Relaxed structures: MnFeSe2

In MnFeSe2, every Mn atom was replaced by Co, Ni or Zn. Each began in the structure of MnFeSe2, and the atoms and the lattice relaxed within its symmetry.

ZnFeSe2 (P-4m2), held on the lattice of MnFeSe2, spin-polarized, relaxed in rev-vdW-DF2 (VASP):
{"group": "P-4m2", "cell": {"a": 3.543, "c": 5.767}, "sites": [["Fe", "1b", 0.5, 0.5, 0], ["Se", "2g", 0, 0.5, 0.7051], ["Zn", "1a", 0, 0, 0]]}
